Relaxed structures: Co3PdNi4

The amount of Cu in Co3PdNi4 was varied, by putting it in place of one Ni atom (site 2 of 4) in cells of 32 and 8 atoms. In each cell the atoms and the lattice relaxed.

Co3PdNi4 (R3m), spin-polarized, relaxed in PBEsol:
{"group": "R3m", "cell": {"a": 2.508, "c": 48.641}, "sites": [["Co", "3a", 0, 0, 0.1257], ["Co", "3a", 0, 0, 0.6215], ["Co", "3a", 0, 0, 0.7523], ["Ni", "3a", 0, 0, 0.2482], ["Ni", "3a", 0, 0, 0.3786], ["Ni", "3a", 0, 0, 0.4998], ["Ni", "3a", 0, 0, 0.8739], ["Pd", "3a", 0, 0, 0.9999]]}

Cu substituting for Ni (site 2 of 4) in Co3PdNi4 (R3m), 6.25% Cu, spin-polarized, relaxed in PBEsol:
{"group": "R3m", "cell": {"a": 5.023, "c": 48.628}, "sites": [["Co", "3a", 0, 0, 0.1216], ["Co", "3a", 0, 0, 0.2523], ["Co", "3a", 0, 0, 0.6256], ["Co", "9b", 0.0001, 0.5, 0.2523], ["Co", "9b", 0.1667, 0.3334, 0.455], ["Co", "9b", 0.1667, 0.3334, 0.959], ["Cu", "3a", 0, 0, 0.374], ["Ni", "3a", 0, 0, 0.7481], ["Ni", "3a", 0, 0, 0.8785], ["Ni", "3a", 0, 0, 0.9999], ["Ni", "9b", 0, 0.5, 0.3739], ["Ni", "9b", 0.0031, 0.5015, 0.7485], ["Ni", "9b", 0.1667, 0.3334, 0.2119], ["Ni", "9b", 0.1679, 0.3359, 0.3329], ["Pd", "3a", 0, 0, 0.4999], ["Pd", "9b", 0.1667, 0.3333, 0.8333]]}

Cu substituting for Ni (site 2 of 4) in Co3PdNi4 (R3m), 6.25% Cu, spin-polarized, relaxed in r2SCAN:
{"group": "R3m", "cell": {"a": 5.051, "c": 49.05}, "sites": [["Co", "3a", 0, 0, 0.1216], ["Co", "3a", 0, 0, 0.2523], ["Co", "3a", 0, 0, 0.6259], ["Co", "9b", 0.0004, 0.5002, 0.6258], ["Co", "9b", 0.0006, 0.5003, 0.2523], ["Co", "9b", 0.1669, 0.3337, 0.4549], ["Cu", "3a", 0, 0, 0.3739], ["Ni", "3a", 0, 0, 0.0001], ["Ni", "3a", 0, 0, 0.7477], ["Ni", "3a", 0, 0, 0.8786], ["Ni", "9b", 0.0001, 0.5, 0.8785], ["Ni", "9b", 0.003, 0.5015, 0.7482], ["Ni", "9b", 0.1667, 0.3334, 0.7072], ["Ni", "9b", 0.168, 0.336, 0.333], ["Pd", "3a", 0, 0, 0.4999], ["Pd", "9b", 0, 0.5, 0.5]]}

Cu substituting for Ni (site 2 of 4) in Co3PdNi4 (R3m), 25% Cu, spin-polarized, relaxed in PBEsol:
8
Lattice="-1.2586 2.1799 0 1.2586 2.1799 0 -1.2586 -0.7266 -16.2531" pbc="T T T"
Pd 0 1.453 -16.248
Ni -1.259 0.727 -14.049
Co -1.259 2.18 -12.084
Co 0 1.453 -10.145
Ni -1.259 0.727 -8.174
Cu -1.259 2.18 -6.147
Ni 0 1.453 -4.112
Co 0 2.907 -2.179

Cu substituting for Ni (site 2 of 4) in Co3PdNi4 (R3m), 25% Cu, spin-polarized, relaxed in r2SCAN:
8
Lattice="-1.2656 2.1921 0 1.2656 2.1921 0 -1.2656 -0.7307 -16.404" pbc="T T T"
Pd 0 1.461 -16.395
Ni -1.266 0.731 -14.18
Co -1.266 2.192 -12.199
Co 0 1.461 -10.231
Ni -1.266 0.731 -8.247
Cu -1.266 2.192 -6.21
Ni 0 1.461 -4.159
Co 0 2.923 -2.197
